Relaxed structures: Li7TaO6

In Li7TaO6, every Ta atom was replaced by V, Nb, Sb or Bi. Each began in the structure of Li7TaO6, and the atoms and the lattice relaxed within its symmetry.

Li7NbO6 (R3), relaxed in PBEsol (VASP):
{"group": "R3", "cell": {"a": 5.527, "c": 14.529}, "sites": [["Li", "3a", 0, 0, 0.6542], ["Li", "9b", 0.0074, 0.389, 0.1151], ["Li", "9b", 0.0151, 0.7285, 0.2188], ["Nb", "3a", 0, 0, 0.0014], ["O", "9b", 0.049, 0.6769, 0.7485], ["O", "9b", 0.0554, 0.3535, 0.5861]]}

Li7SbO6 (R3), relaxed in PBEsol (VASP):
{"group": "R3", "cell": {"a": 5.561, "c": 14.524}, "sites": [["Li", "3a", 0, 0, 0.6537], ["Li", "9b", 0.0061, 0.3909, 0.1141], ["Li", "9b", 0.0157, 0.733, 0.2191], ["O", "9b", 0.0482, 0.674, 0.7499], ["O", "9b", 0.0574, 0.3527, 0.5859], ["Sb", "3a", 0, 0, 0.0009]]}

Li7BiO6 (R3), relaxed in PBEsol (VASP):
{"group": "R3", "cell": {"a": 5.631, "c": 15.062}, "sites": [["Bi", "3a", 0, 0, 0.9988], ["Li", "3a", 0, 0, 0.3488], ["Li", "9b", 0.0542, 0.3396, 0.2173], ["Li", "9b", 0.061, 0.6779, 0.4497], ["O", "9b", 0.0085, 0.3826, 0.7502], ["O", "9b", 0.011, 0.7097, 0.9132]]}

Li7BiO6 (R3), held on the lattice of Li7TaO6, relaxed in PBEsol (VASP):
{"group": "R3", "cell": {"a": 5.532, "c": 14.556}, "sites": [["Bi", "3a", 0, 0, 0.9999], ["Li", "3a", 0, 0, 0.3445], ["Li", "9b", 0.0552, 0.3446, 0.2175], ["Li", "9b", 0.0626, 0.6788, 0.4492], ["O", "9b", 0.0045, 0.3774, 0.7509], ["O", "9b", 0.013, 0.7065, 0.9138]]}
